Computed properties of In5MnPt6 (Immm)

This crystal was modelled from Mg5MnPt6 (Immm) by replacing Mg by In.

How was it computed?
Our DFT code relaxed the cell in r2SCAN, with our DFT code's soft PAW datasets, plane waves to 500 eV, Gaussian smearing of 0.1 eV. A copy was also relaxed with the hybrid HSE06 (our DFT code) and PBEsol (our DFT code).

Computing times, on virtual CPUs of a shared AMD EPYC server
Method | k-points | One run
r2SCAN (our DFT code) | 7×7×7 | 2.9 min on 2 CPUs
PBEsol (our DFT code) | 7×7×7 | 83 s on 2 CPUs
r2SCAN+rVV10 (our DFT code) | 7×7×7 | 94 s on 2 CPUs
v2-sregTM (VASP) | 7×7×7 | not given
HSE06 (our DFT code) | 7×7×7 | 83 s on 16 CPUs
HSE12 (our DFT code) | 7×7×7 | 1.7 min on 16 CPUs
PBEsol+DMFT (w2dynamics) | 8×8×8 | not given
One run is the wall time to compute the 12-atom cell from scratch, at fixed geometry with those k-points, plus any analysis of its bands, orbitals and charges, which differs between methods. DMFT's k-points and times are for primitive cells, which can have fewer atoms, and one run covers its bands and all the iterations of its loop.

r2SCAN tends to overstate a metal's moments. The formation energy's elemental references include antiferromagnetic fcc Mn. HSE06 tends to make a metal's bands too wide and its moments too large, so a GGA is often nearer to measurement. The density of states is a broadened average over interpolated bands, and can be 20% or more from the value at the Fermi level itself. Bulk In5MnPt6 was computed with parallel spins. At its relaxed geometry under PBEsol, the lower of two antiparallel starts ends within 15 meV per magnetic atom, so the true order is left open.

Where are the atoms?
The crystal is orthorhombic (Immm). Its primitive cell in POSCAR format:
In5MnPt6
1.0
-4.492 0 0
0 6.7966 0
2.246 -3.3983 -6.7911
In Mn Pt
5 1 6
Direct
0 0 0
0.665 0.665 0.33
0.335 0.335 0.67
0.332 0.832 0.664
0.668 0.168 0.336
0 0.5 0
0.5 0.7441 0
0.5 0.2559 0
0.8392 0.0945 0.6784
0.1608 0.9055 0.3216
0.8392 0.5839 0.6784
0.1608 0.4161 0.3216

What does the calculation predict?
Method | Formation energy (eV/atom) | Spin moment per atom (μB) | Volume per atom (Å³) | Density of states within 0.4 eV of E_F (states/eV per atom)
r2SCAN | −0.509 | 0.38 | 17.28 | 0.36
HSE06 | −0.619 | 0.40 | 17.33 | 0.28
PBEsol | −0.367 | 0.35 | 16.94 | 0.41

It has no band gap in r2SCAN. It has none in HSE06 or HSE12 either. Dynamical mean-field theory (PBEsol+DMFT in w2dynamics; U = 6 eV and J = 0.76 eV on Mn d) describes the paramagnet at 600 K. Such results depend on U and J. The paramagnet is a metal whose carriers scatter off the localised d electrons of Mn, so no mass enhancement is given. It has unscreened d moments of up to 4.0 μB.

What is known of its stability?
At 0 K, r2SCAN finds it unstable against strain.